Hexagonal LiBa2AuAs2 from first principles

LiBa2AuAs2 was built from LiBa2CuP2 (P-6m2) by replacing P by As, then replacing Cu by Au.

Method
PBEsol: plane-wave DFT (VASP), gave the structure
PET-OMAD-S: machine-learned potential, relaxed for itself
r2SCAN: meta-GGA DFT (GPAW), relaxed for itself
N12: plane-wave DFT (VASP), relaxed for itself

Computing times, on virtual CPUs of a shared Intel Xeon server
Method | k-points | One run
PBEsol (VASP) | 10×10×4 | not given
N12 (VASP) | 10×10×4 | not given
r2SCAN (GPAW) | 10×10×4 | 1.8 min on 6 CPUs
HSE06 (VASP) | 10×10×4 | not given
PET-OMAD-S | n/a | under 1 s on 1 CPU
One run is the wall time to compute the 6-atom cell from scratch, at fixed geometry with those k-points, plus any analysis of its bands, orbitals and charges, which differs between methods. HSE06 (VASP) takes its exact exchange from every second k-point along each axis.

N12 is a nonseparable gradient functional of the Minnesota family, fitted to molecules and solids. The density of states is a broadened average over interpolated bands, and can be 20% or more from the value at the Fermi level itself.

Structure
The crystal is hexagonal (P-6m2). Its primitive cell in JSON:
{"lattice_angstrom": [[4.5433, 0.0, 0.0], [-2.2716, 3.9346, 0.0], [0.0, 0.0, 8.8423]], "species": ["Li", "As", "As", "Au", "Ba", "Ba"], "fractional": [[0.0, 0.0, 0.0], [0.0, 0.0, 0.5], [0.6667, 0.3333, 0.0], [0.6667, 0.3333, 0.5], [0.3333, 0.6667, 0.2492], [0.3333, 0.6667, 0.7508]]}

Stability
At 0 K, PBEsol finds no imaginary vibration at the zone centre.

Properties
Property | PBEsol | PET-OMAD-S | r2SCAN | N12
Formation energy (eV/atom) | −0.976 | −0.943 | n/a | −0.804
Volume per atom (Å³) | 26.34 | 26.48 | 27.64 | 26.56
Bulk modulus (GPa) | 49 | 46 | 48 | 45
Density of states at E_F (states/eV per atom) | 0.02 | n/a | 0.02 | 0.03
Shear modulus (GPa) | 32 | 29 | 32 | 30
Debye temperature from elasticity (K) | 243 | 233 | 244 | 236
Highest phonon at Γ (cm⁻¹) | 355 | 342 | 337 | 335

It has no band gap in PBEsol. It has none in HSE06 either.